Orthorhombic Zr2Si3 from first principles

This crystal was derived from Sc2Si3 (Fdd2) by replacing Sc by Zr.

r2SCAN: meta-GGA DFT (our DFT code), gave the structure
PBEsol: plane-wave DFT (our DFT code), relaxed for itself

Computing times, on virtual CPUs of a shared AMD EPYC server
Method | k-points | One run
r2SCAN (our DFT code) | 7×7×7 | 80 s on 1 CPU
PBEsol (our DFT code) | 7×7×7 | 61 s on 1 CPU
TM (VASP) | 7×7×7 | not given
rSCAN (VASP) | 7×7×7 | not given
HSE06 (our DFT code) | 7×7×7 | 70 s on 6 CPUs
One run is the wall time to compute the 10-atom cell from scratch, at fixed geometry with those k-points, plus any analysis of its bands, orbitals and charges, which differs between methods.

The resistivity is only the part that phonons cause in a perfect, ordered crystal, by the Boltzmann equation with harmonic phonons and no thermal expansion. In tests, half of 74 compounds measured 1.1 to 2 times r2SCAN's value, or 1.2 to 2.1 times PBEsol's, in part from their defects. A quarter measured more, carbides often several times as much, and a few about a third less than was computed. With a mean free path under about 3 nm a real metal's resistivity begins to saturate. That is left out, and may be why PBEsol puts titanium's and vanadium's about 25% high. Vanadium's is 60% high in r2SCAN, which makes its coupling too strong. The mean over directions is the inverse of the mean conductivity, and is near a polycrystal's value.

The crystal is orthorhombic (Fdd2). Its primitive cell in extended XYZ format, in Å:
10
Lattice="0 6.69 2.7392 4.4919 0 2.7392 4.4919 6.69 0" pbc="T T T"
Si 4.492 6.69 4.712
Si 2.246 3.345 0.603
Si 5.129 5.123 2.707
Si 3.854 8.257 2.707
Si 6.1 8.468 4.077
Si 7.375 11.602 4.077
Zr 5.135 10.708 2.727
Zr 3.849 2.672 2.727
Zr 6.095 7.363 1.357
Zr 2.889 6.017 1.357

Property | r2SCAN | PBEsol
Formation energy (eV/atom) | −0.627 | −0.730
Volume per atom (Å³) | 16.46 | 16.18
Resistivity from phonons at 300 K (mean over directions), in μΩ cm | 79.6 | 73.6
Bulk modulus (GPa) | n/a | 142

It has no band gap in r2SCAN, and the states at the Fermi level are mainly Zr d and Si p. It has none in HSE06 either.

At 0 K, r2SCAN finds no imaginary vibration in a supercell of 80 atoms.